Relaxed structures: GaTe

Biaxial strain was applied to a sheet of GaTe in its plane. Positive strain is tensile. Only the atoms relaxed in the strained cells.

A sheet of GaTe, -1% biaxial strain in its plane, relaxed in PBEsol (GPAW):
12
Lattice="11.7849 -0.0018 0 -0.6865 3.9655 0 0 0 18.4407" pbc="T T F"
Te 4.921 2.894 6.467
Te 1.702 0.295 7.229
Te 8.795 1.523 7.368
Ga 4.237 0.734 7.851
Ga 6.923 3.241 8.155
Ga 0.8 2.181 8.881
Ga 10.298 1.783 9.56
Ga 4.175 0.723 10.286
Ga 6.861 3.23 10.589
Te 2.304 2.441 11.073
Te 9.397 3.669 11.211
Te 6.178 1.07 11.974

A sheet of GaTe, -0.5% biaxial strain in its plane, relaxed in PBEsol (GPAW):
12
Lattice="11.8445 -0.0019 0 -0.69 3.9855 0 0 0 18.4407" pbc="T T F"
Te 4.939 2.908 6.481
Te 1.715 0.297 7.243
Te 8.83 1.529 7.368
Ga 4.255 0.737 7.857
Ga 6.96 3.257 8.151
Ga 0.804 2.192 8.887
Ga 10.35 1.792 9.554
Ga 4.195 0.726 10.29
Ga 6.899 3.247 10.584
Te 2.325 2.455 11.072
Te 9.439 3.687 11.198
Te 6.215 1.076 11.96

A sheet of GaTe, +0.5% biaxial strain in its plane, relaxed in PBEsol (GPAW):
12
Lattice="11.9635 -0.0019 0 -0.6969 4.0256 0 0 0 18.4407" pbc="T T F"
Te 4.977 2.935 6.506
Te 1.743 0.302 7.27
Te 8.898 1.541 7.37
Ga 4.292 0.743 7.866
Ga 7.03 3.29 8.144
Ga 0.813 2.214 8.9
Ga 10.453 1.81 9.54
Ga 4.236 0.733 10.297
Ga 6.975 3.281 10.574
Te 2.368 2.483 11.071
Te 9.524 3.722 11.171
Te 6.289 1.089 11.934

A sheet of GaTe, +1% biaxial strain in its plane, relaxed in PBEsol (GPAW):
12
Lattice="12.023 -0.0019 0 -0.7004 4.0456 0 0 0 18.4407" pbc="T T F"
Te 4.996 2.948 6.519
Te 1.756 0.304 7.283
Te 8.933 1.547 7.37
Ga 4.309 0.746 7.871
Ga 7.066 3.307 8.14
Ga 0.818 2.225 8.907
Ga 10.505 1.819 9.534
Ga 4.257 0.737 10.301
Ga 7.013 3.298 10.57
Te 2.39 2.497 11.07
Te 9.567 3.74 11.158
Te 6.326 1.095 11.921
